Relaxed structures: TiCoNiSi6

A uniaxial stress strained TiCoNiSi6 along [1-100]. Positive strain is tensile. The atoms and the rest of the lattice relaxed, so that the only stress is the imposed one.

TiCoNiSi6 (P3m1), -2% uniaxial strain along [1-100], relaxed in PBEsol (VASP):
{"group": "Cm", "cell": {"a": 6.215, "b": 3.7, "c": 10.771, "beta": 90.51}, "sites": [["Co", "2a", 0.1662, 0.5, 0.3154], ["Ni", "2a", 0.0001, 0, 0.0173], ["Si", "2a", 0.0025, 0, 0.2373], ["Si", "2a", 0.1637, 0.5, 0.1042], ["Si", "2a", 0.169, 0.5, 0.5247], ["Si", "2a", 0.3302, 0, 0.4038], ["Si", "2a", 0.3366, 0, 0.9251], ["Si", "2a", 0.4981, 0.5, 0.8053], ["Ti", "2a", 0.3336, 0, 0.6668]]}

TiCoNiSi6 (P3m1), -2% uniaxial strain along [1-100], relaxed in AM05 (SIESTA):
{"group": "Cm", "cell": {"a": 6.213, "b": 3.7, "c": 10.789, "beta": 90.51}, "sites": [["Co", "2a", 0.1662, 0.5, 0.3151], ["Ni", "2a", 0, 0, 0.0177], ["Si", "2a", 0.0026, 0, 0.2373], ["Si", "2a", 0.1635, 0.5, 0.1039], ["Si", "2a", 0.1692, 0.5, 0.5246], ["Si", "2a", 0.3302, 0, 0.4033], ["Si", "2a", 0.3366, 0, 0.9258], ["Si", "2a", 0.498, 0.5, 0.8055], ["Ti", "2a", 0.3337, 0, 0.6669]]}

TiCoNiSi6 (P3m1), -1% uniaxial strain along [1-100], relaxed in PBEsol (VASP):
{"group": "Cm", "cell": {"a": 6.278, "b": 3.682, "c": 10.756, "beta": 90.27}, "sites": [["Co", "2a", 0.1664, 0.5, 0.3153], ["Ni", "2a", 0.5, 0.5, 0.0174], ["Si", "2a", 0.0013, 0, 0.2375], ["Si", "2a", 0.1651, 0.5, 0.104], ["Si", "2a", 0.1678, 0.5, 0.5246], ["Si", "2a", 0.3317, 0, 0.4034], ["Si", "2a", 0.335, 0, 0.9255], ["Si", "2a", 0.4991, 0.5, 0.8053], ["Ti", "2a", 0.3335, 0, 0.6668]]}

TiCoNiSi6 (P3m1), -1% uniaxial strain along [1-100], relaxed in AM05 (SIESTA):
{"group": "Cm", "cell": {"a": 6.276, "b": 3.682, "c": 10.774, "beta": 90.27}, "sites": [["Co", "2a", 0.1665, 0.5, 0.315], ["Ni", "2a", 0.5, 0.5, 0.0178], ["Si", "2a", 0.0014, 0, 0.2376], ["Si", "2a", 0.165, 0.5, 0.1036], ["Si", "2a", 0.168, 0.5, 0.5245], ["Si", "2a", 0.3317, 0, 0.4028], ["Si", "2a", 0.335, 0, 0.9262], ["Si", "2a", 0.499, 0.5, 0.8056], ["Ti", "2a", 0.3335, 0, 0.6669]]}

TiCoNiSi6 (P3m1), +1% uniaxial strain along [1-100], relaxed in PBEsol (VASP):
{"group": "Cm", "cell": {"a": 6.405, "b": 3.641, "c": 10.729, "beta": 90.27}, "sites": [["Co", "2a", 0.3331, 0, 0.3152], ["Ni", "2a", 0.5, 0.5, 0.0176], ["Si", "2a", 0.0013, 0, 0.2379], ["Si", "2a", 0.1651, 0.5, 0.403], ["Si", "2a", 0.1682, 0.5, 0.9259], ["Si", "2a", 0.3318, 0, 0.1035], ["Si", "2a", 0.3345, 0, 0.5247], ["Si", "2a", 0.4992, 0.5, 0.8052], ["Ti", "2a", 0.1669, 0.5, 0.6669]]}

TiCoNiSi6 (P3m1), +1% uniaxial strain along [1-100], relaxed in AM05 (SIESTA):
{"group": "Cm", "cell": {"a": 6.403, "b": 3.64, "c": 10.749, "beta": 90.26}, "sites": [["Co", "2a", 0.3332, 0, 0.3149], ["Ni", "2a", 0.4999, 0.5, 0.0179], ["Si", "2a", 0.0013, 0, 0.238], ["Si", "2a", 0.1651, 0.5, 0.4024], ["Si", "2a", 0.1682, 0.5, 0.9266], ["Si", "2a", 0.3318, 0, 0.1032], ["Si", "2a", 0.3345, 0, 0.5246], ["Si", "2a", 0.4991, 0.5, 0.8054], ["Ti", "2a", 0.1669, 0.5, 0.6669]]}

TiCoNiSi6 (P3m1), +2% uniaxial strain along [1-100], relaxed in PBEsol (VASP):
{"group": "Cm", "cell": {"a": 6.469, "b": 3.623, "c": 10.715, "beta": 90.51}, "sites": [["Co", "2a", 0.3328, 0, 0.3152], ["Ni", "2a", 0.5, 0.5, 0.0176], ["Si", "2a", 0.0024, 0, 0.2381], ["Si", "2a", 0.1636, 0.5, 0.4028], ["Si", "2a", 0.1697, 0.5, 0.9261], ["Si", "2a", 0.3304, 0, 0.1033], ["Si", "2a", 0.3355, 0, 0.5248], ["Si", "2a", 0.4984, 0.5, 0.8051], ["Ti", "2a", 0.1671, 0.5, 0.6669]]}

TiCoNiSi6 (P3m1), +2% uniaxial strain along [1-100], relaxed in AM05 (SIESTA):
{"group": "Cm", "cell": {"a": 6.466, "b": 3.621, "c": 10.736, "beta": 90.51}, "sites": [["Co", "2a", 0.3329, 0, 0.3149], ["Ni", "2a", 0.4999, 0.5, 0.018], ["Si", "2a", 0.0025, 0, 0.2381], ["Si", "2a", 0.1636, 0.5, 0.4023], ["Si", "2a", 0.1697, 0.5, 0.9267], ["Si", "2a", 0.3303, 0, 0.1031], ["Si", "2a", 0.3357, 0, 0.5247], ["Si", "2a", 0.4983, 0.5, 0.8053], ["Ti", "2a", 0.1671, 0.5, 0.667]]}

TiCoNiSi6 (P3m1), +2% uniaxial strain along [1-100], other dimensions held, relaxed in PBEsol (VASP):
{"group": "Cm", "cell": {"a": 6.469, "b": 3.661, "c": 10.743, "beta": 90.0}, "sites": [["Co", "2a", 0.3331, 0, 0.685], ["Ni", "2a", 0.0001, 0, 0.9822], ["Si", "2a", 0.0019, 0, 0.7617], ["Si", "2a", 0.1645, 0.5, 0.5978], ["Si", "2a", 0.1687, 0.5, 0.0735], ["Si", "2a", 0.3315, 0, 0.8967], ["Si", "2a", 0.3345, 0, 0.4756], ["Si", "2a", 0.4989, 0.5, 0.1945], ["Ti", "2a", 0.1668, 0.5, 0.3331]]}

TiCoNiSi6 (P3m1), +2% uniaxial strain along [1-100], other dimensions held, relaxed in AM05 (SIESTA):
{"group": "Cm", "cell": {"a": 6.466, "b": 3.66, "c": 10.762, "beta": 90.0}, "sites": [["Co", "2a", 0.3331, 0, 0.6853], ["Ni", "2a", 0.0001, 0, 0.9818], ["Si", "2a", 0.0019, 0, 0.7617], ["Si", "2a", 0.1645, 0.5, 0.5983], ["Si", "2a", 0.1687, 0.5, 0.0728], ["Si", "2a", 0.3314, 0, 0.897], ["Si", "2a", 0.3346, 0, 0.4757], ["Si", "2a", 0.4989, 0.5, 0.1943], ["Ti", "2a", 0.1668, 0.5, 0.333]]}
